Computed properties of AgPd3Zn4 (R-3m)

AgPd3Zn4 was built from CuZn (R-3m; itself made from Zn by substitution) by replacing Cu by Ag, then replacing 75% of the Ag by Pd in an ordered pattern.

Method
Structure relaxed by PBEsol in the program GPAW. Relaxed separately: the machine-learned potential SevenNet-0.

Computing times, on virtual CPUs of a shared server
Method | k-points | One run
PBEsol (GPAW) | 9×9×9 | 6.6 min on 4 CPUs
SevenNet-0 | n/a | under 1 s on 1 CPU
One run is the wall time to compute the 8-atom cell from scratch, at fixed geometry with those k-points, plus any analysis of its bands, orbitals and charges, which differs between methods.

The density of states is a broadened average over interpolated bands, and can be 20% or more from the value at the Fermi level itself.

Structure
The crystal is trigonal (R-3m). Its primitive cell in extended XYZ format, in Å:
8
Lattice="0 -3.2814 -4.1138 -2.8418 1.6407 -4.1138 2.8418 1.6407 -4.1138" pbc="T T T"
Pd 0 0 0
Pd 0 1.641 -4.114
Pd 1.421 -0.82 -4.114
Ag -1.421 -0.82 -4.114
Zn -1.421 0.82 -2.057
Zn 1.421 0.82 -2.057
Zn 0 0 -6.171
Zn 0 -1.641 -2.057

Properties
Method | Formation energy (eV/atom) | Volume per atom (Å³) | Bulk modulus (GPa) | Density of states within 0.4 eV of E_F (states/eV per atom)
PBEsol | −0.336 | 14.39 | n/a | 0.34
SevenNet-0 | −0.385 | 15.37 | 115 | n/a

It has no band gap in PBEsol.

Stability
At 0 K, SevenNet-0 finds no imaginary vibration in a supercell of 64 atoms. Its PBEsol energy of mixing from AgZn and PdZn in the R-3m structure is −10 meV/atom.